LaY2Co4Pb2 (C2/m)

This crystal was modelled from LaY2Co4Ga2 (C2/m) by replacing Ga by Pb.

VASP relaxed the cell in r2SCAN, with PBE PAW potentials (Co, Y_sv, La, Pb_d), a 450 eV cutoff, Gaussian smearing of 0.1 eV. That geometry also served for TASK (VASP). A copy was also relaxed with PBEsol (VASP) and the machine-learned potential SevenNet-l3i5.

Computing times, on virtual CPUs of a shared AMD EPYC server
Method | k-points | One run
r2SCAN (VASP) | 9×9×4 | not given
r2SCAN (GPAW) | 9×9×4 | 33 min on 8 CPUs
PBEsol (VASP) | 9×9×4 | not given
TASK (VASP) | 9×9×4 | not given
SevenNet-l3i5 | n/a | under 1 s on 1 CPU
PBEsol+DMFT (w2dynamics) | 8×8×4 | not given
One run is the wall time to compute the 9-atom cell from scratch, at fixed geometry with those k-points, plus any analysis of its bands, orbitals and charges, which differs between methods. DMFT's k-points and times are for primitive cells, which can have fewer atoms, and one run covers its bands and all the iterations of its loop.

r2SCAN tends to overstate a metal's moments. TASK is a meta-GGA for band gaps, whose exchange depends strongly on the kinetic energy density, with LDA correlation. The density of states is a broadened average over interpolated bands, and can be 20% or more from the value at the Fermi level itself. The spins were started parallel, and another order may lie lower. A review of the runs doubts the density of states, as the average over energy may be far from the value at the Fermi level itself, and can even change the other way.

The crystal is monoclinic (C2/m). Its primitive cell in fractional coordinates:
a, b, c = 5.673, 5.673, 8.696 Å; α, β, γ = 93.75°, 93.75°, 43.61°
Co 0.0649 0.0649 0.6031
Co 0.9351 0.9351 0.3969
Co 0.2534 0.2534 0.9379
Co 0.7466 0.7466 0.0621
Pb 0.3292 0.3292 0.2395
Pb 0.6708 0.6708 0.7605
Y 0.3705 0.3705 0.6171
Y 0.6295 0.6295 0.3829
La 0 0 0

Property | r2SCAN | PBEsol | SevenNet-l3i5 | TASK
Formation energy (eV/atom) | −0.181 | −0.171 | −0.205 | n/a
Spin moment per atom (μB) | 0.47 | 0.15 | n/a | 0.47
Volume per atom (Å³) | 21.39 | 19.79 | 20.72 | n/a
Bulk modulus (GPa) | n/a | n/a | 79 | n/a
Density of states at E_F (states/eV per atom) | 0.68 | 0.92 | n/a | 0.57

It has no band gap in r2SCAN, and the states at the Fermi level are mainly Co d. Dynamical mean-field theory (PBEsol+DMFT in w2dynamics; U = 7.3 eV and J = 0.88 eV on Co d; no 4f states) describes the paramagnet at 600 K. Such results depend on U and J. The paramagnet is a Fermi liquid. It has a mass enhancement of 1.7 and no large unscreened d moment.

At 0 K, SevenNet-l3i5 finds no imaginary vibration in a supercell of 72 atoms.